Relaxed structures: RuP3

Films of RuP3 with (001) faces were cut to different thicknesses. Each has the bulk's composition, and bare surfaces. The in-plane lattice was held at the bulk's, and all atoms relaxed.

RuP3 (P-1), relaxed in r2SCAN:
{"group": "P-1", "cell": {"a": 5.895, "b": 5.952, "c": 8.117, "alpha": 68.67, "beta": 70.27, "gamma": 72.79}, "sites": [["P", "2i", 0.1604, 0.7815, 0.3424], ["P", "2i", 0.1774, 0.6619, 0.7658], ["P", "2i", 0.1825, 0.0519, 0.9409], ["P", "2i", 0.3068, 0.4713, 0.5521], ["P", "2i", 0.3298, 0.0814, 0.3195], ["P", "2i", 0.3476, 0.6832, 0.0855], ["Ru", "2i", 0.2232, 0.3664, 0.0437], ["Ru", "2i", 0.2726, 0.0698, 0.6278]]}

RuP3 (P-1), relaxed in PBEsol:
{"group": "P-1", "cell": {"a": 5.859, "b": 5.917, "c": 8.063, "alpha": 68.73, "beta": 70.25, "gamma": 72.5}, "sites": [["P", "2i", 0.158, 0.7832, 0.3422], ["P", "2i", 0.1781, 0.6652, 0.7655], ["P", "2i", 0.1827, 0.055, 0.9399], ["P", "2i", 0.3065, 0.4704, 0.5522], ["P", "2i", 0.3291, 0.0841, 0.3179], ["P", "2i", 0.3485, 0.682, 0.0845], ["Ru", "2i", 0.2226, 0.3665, 0.0438], ["Ru", "2i", 0.2728, 0.0694, 0.6276]]}

RuP3 (P-1), relaxed in r2SCAN+D3(BJ):
{"group": "P-1", "cell": {"a": 5.866, "b": 5.925, "c": 8.08, "alpha": 68.69, "beta": 70.26, "gamma": 72.74}, "sites": [["P", "2i", 0.1599, 0.7816, 0.3426], ["P", "2i", 0.1779, 0.6624, 0.7653], ["P", "2i", 0.1827, 0.0522, 0.9408], ["P", "2i", 0.3067, 0.4713, 0.552], ["P", "2i", 0.3292, 0.082, 0.3191], ["P", "2i", 0.3476, 0.683, 0.0858], ["Ru", "2i", 0.2231, 0.3664, 0.0438], ["Ru", "2i", 0.2725, 0.0699, 0.6276]]}

The (001) surface of RuP3 (P-1), 3.6 Å film, relaxed in r2SCAN:
8
Lattice="5.9521 0.0144 0 -1.7585 5.6267 0 0 0 16.4043" pbc="T T F"
P -0.821 3.491 6.677
P 4.265 0.173 7.51
P 1.296 2.731 7.644
Ru 3.754 2.364 8.007
Ru -1.389 5.008 8.397
P 1.069 4.641 8.76
P -0.142 1.573 8.894
P 3.186 3.881 9.727

The (001) surface of RuP3 (P-1), 3.6 Å film, relaxed in PBEsol:
8
Lattice="5.917 0.0001 0 -1.7616 5.5877 0 0 0 16.4043" pbc="T T F"
P -0.767 3.461 6.713
P 4.237 0.162 7.509
P 1.345 2.681 7.676
Ru 3.72 2.347 8.004
Ru -1.387 4.963 8.4
P 0.988 4.629 8.729
P -0.142 1.56 8.896
P 3.1 3.849 9.691

The (001) surface of RuP3 (P-1), 3.6 Å film, relaxed in r2SCAN+D3(BJ):
8
Lattice="5.9254 0.0124 0 -1.7524 5.598 0 0 0 16.4043" pbc="T T F"
P -0.818 3.479 6.669
P 4.253 0.167 7.499
P 1.28 2.716 7.636
Ru 3.728 2.35 8.001
Ru -1.376 4.983 8.404
P 1.072 4.617 8.768
P -0.149 1.568 8.905
P 3.17 3.854 9.735

The (001) surface of RuP3 (P-1), 10.9 Å film, relaxed in r2SCAN:
24
Lattice="5.9521 0.0144 0 -1.7585 5.6267 0 0 0 23.6639" pbc="T T F"
P -0.867 3.324 6.65
P 4.081 0.232 7.624
P 1.427 2.802 7.577
Ru -1.502 5.03 8.026
Ru 3.919 2.354 8.447
P 0.776 4.655 8.598
P 0.137 1.602 8.807
P 3.579 4.203 9.905
P 3.174 1.212 10.489
P 1.167 2.14 10.68
Ru 1.39 4.481 10.92
P -0.834 4.528 11.47
P 0.188 0.89 12.194
Ru 3.916 0.95 12.744
P 4.138 3.292 12.984
P 2.132 4.22 13.175
P 1.727 1.229 13.759
P -0.783 3.816 14.857
P 4.53 0.777 15.066
Ru 1.387 3.078 15.217
Ru 0.856 0.388 15.637
P 1.225 5.2 16.039
P 3.878 2.63 16.087
P 0.22 2.094 17.014

The (001) surface of RuP3 (P-1), 10.9 Å film, relaxed in PBEsol:
24
Lattice="5.917 0.0001 0 -1.7616 5.5877 0 0 0 23.6639" pbc="T T F"
P -0.812 3.295 6.685
P 1.491 2.764 7.625
P 4.086 0.216 7.652
Ru -1.479 4.989 8.044
Ru 3.886 2.33 8.454
P 0.77 4.607 8.631
P 0.143 1.583 8.823
P 3.535 4.162 9.916
P 3.166 1.201 10.477
P 1.163 2.132 10.692
Ru 1.379 4.446 10.93
P -0.832 4.495 11.469
P 0.177 0.882 12.195
Ru 3.882 0.931 12.734
P 4.098 3.246 12.972
P 2.095 4.176 13.187
P 1.727 1.215 13.748
P -0.799 3.795 14.841
P 4.492 0.771 15.033
Ru 1.375 3.048 15.21
Ru 0.823 0.389 15.619
P 3.771 2.613 16.039
P 1.175 5.161 16.012
P 0.156 2.083 16.978

The (001) surface of RuP3 (P-1), 10.9 Å film, relaxed in r2SCAN+D3(BJ):
24
Lattice="5.9254 0.0124 0 -1.7524 5.598 0 0 0 23.6639" pbc="T T F"
P -0.845 3.301 6.654
P 4.063 0.226 7.625
P 1.431 2.776 7.597
Ru -1.49 5.003 8.031
Ru 3.899 2.34 8.455
P 0.776 4.628 8.61
P 0.135 1.589 8.826
P 3.564 4.183 9.911
P 3.163 1.209 10.489
P 1.164 2.129 10.688
Ru 1.385 4.458 10.924
P -0.83 4.504 11.471
P 0.185 0.885 12.193
Ru 3.895 0.944 12.74
P 4.117 3.273 12.976
P 2.117 4.193 13.175
P 1.716 1.219 13.753
P -0.781 3.8 14.838
P 4.504 0.774 15.054
Ru 1.381 3.061 15.209
Ru 0.845 0.387 15.633
P 1.217 5.176 16.039
P 3.849 2.626 16.067
P 0.2 2.089 17.01

The (001) surface of RuP3 (P-1), 18.1 Å film, relaxed in r2SCAN:
40
Lattice="5.9521 0.0144 0 -1.7585 5.6267 0 0 0 30.9234" pbc="T T F"
P -0.871 3.323 6.624
P 4.072 0.236 7.591
P 1.427 2.8 7.564
Ru -1.51 5.032 7.998
Ru 3.909 2.357 8.418
P 0.771 4.659 8.572
P 0.129 1.601 8.787
P 3.573 4.208 9.878
P 3.166 1.217 10.471
P 1.162 2.143 10.663
Ru 1.381 4.491 10.892
P -0.841 4.532 11.438
P 0.192 0.885 12.18
Ru 3.916 0.944 12.738
P 4.132 3.318 12.967
P 2.114 4.223 13.133
P 1.728 1.2 13.748
P -0.809 3.858 14.843
P 4.578 0.836 15.024
Ru 1.421 3.082 15.144
Ru 0.874 0.395 15.779
P 3.668 2.656 15.9
P 1.345 5.246 16.08
P 0.566 2.277 17.176
P 4.374 4.895 17.79
P 4.115 0.173 17.956
Ru 4.33 2.547 18.185
P 2.102 2.592 18.743
P 1.377 4.572 19.485
Ru -0.845 4.612 20.032
P 1.132 1.334 20.26
P 5.081 2.274 20.452
P 2.916 4.91 21.046
P 2.166 1.876 22.136
P -0.235 4.445 22.352
Ru 4.337 1.134 22.505
Ru 2.046 4.072 22.926
P 4.174 3.255 23.333
P 0.867 0.677 23.36
P 3.166 0.154 24.299

The (001) surface of RuP3 (P-1), 18.1 Å film, relaxed in PBEsol:
40
Lattice="5.917 0.0001 0 -1.7616 5.5877 0 0 0 30.9234" pbc="T T F"
P -0.809 3.298 6.685
P 4.091 0.219 7.646
P 1.501 2.764 7.629
Ru -1.477 4.99 8.043
Ru 3.887 2.33 8.446
P 0.774 4.61 8.623
P 0.147 1.583 8.822
P 3.536 4.161 9.912
P 3.17 1.206 10.483
P 1.168 2.134 10.694
Ru 1.381 4.456 10.922
P -0.829 4.493 11.459
P 0.193 0.875 12.2
Ru 3.897 0.928 12.751
P 4.101 3.269 12.985
P 2.088 4.18 13.16
P 1.74 1.182 13.755
P -0.803 3.832 14.855
P 4.566 0.82 15.018
Ru 1.405 3.052 15.145
Ru 0.868 0.393 15.778
P 3.624 2.625 15.906
P 1.314 5.2 16.069
P 0.533 2.263 17.168
P 4.34 4.852 17.763
P 4.088 0.175 17.939
Ru 4.293 2.517 18.173
P 2.08 2.57 18.724
P 1.34 4.54 19.464
Ru -0.87 4.577 20.001
P 1.105 1.311 20.229
P 5.02 2.239 20.441
P 2.892 4.872 21.012
P 2.126 1.862 22.101
P -0.263 4.422 22.301
Ru 4.303 1.114 22.478
Ru 1.988 4.042 22.881
P 0.772 0.681 23.295
P 4.099 3.226 23.278
P 3.081 0.147 24.239

The (001) surface of RuP3 (P-1), 18.1 Å film, relaxed in r2SCAN+D3(BJ):
40
Lattice="5.9254 0.0124 0 -1.7524 5.598 0 0 0 30.9234" pbc="T T F"
P -0.847 3.297 6.644
P 4.054 0.23 7.604
P 1.427 2.775 7.598
Ru -1.496 5.004 8.017
Ru 3.892 2.344 8.444
P 0.772 4.633 8.599
P 0.127 1.588 8.824
P 3.56 4.188 9.899
P 3.156 1.215 10.487
P 1.16 2.133 10.687
Ru 1.378 4.468 10.911
P -0.834 4.508 11.455
P 0.193 0.881 12.195
Ru 3.9 0.94 12.748
P 4.113 3.298 12.977
P 2.102 4.198 13.145
P 1.724 1.191 13.752
P -0.805 3.839 14.843
P 4.56 0.829 15.025
Ru 1.413 3.065 15.145
Ru 0.87 0.393 15.779
P 3.649 2.642 15.898
P 1.336 5.217 16.08
P 0.56 2.267 17.171
P 4.354 4.871 17.778
P 4.096 0.172 17.947
Ru 4.308 2.531 18.176
P 2.09 2.577 18.729
P 1.365 4.549 19.468
Ru -0.848 4.588 20.013
P 1.123 1.325 20.237
P 5.052 2.256 20.436
P 2.896 4.881 21.024
P 2.156 1.87 22.099
P -0.242 4.423 22.324
Ru 4.316 1.126 22.479
Ru 2.027 4.052 22.907
P 0.856 0.683 23.326
P 4.155 3.24 23.319
P 3.13 0.161 24.28
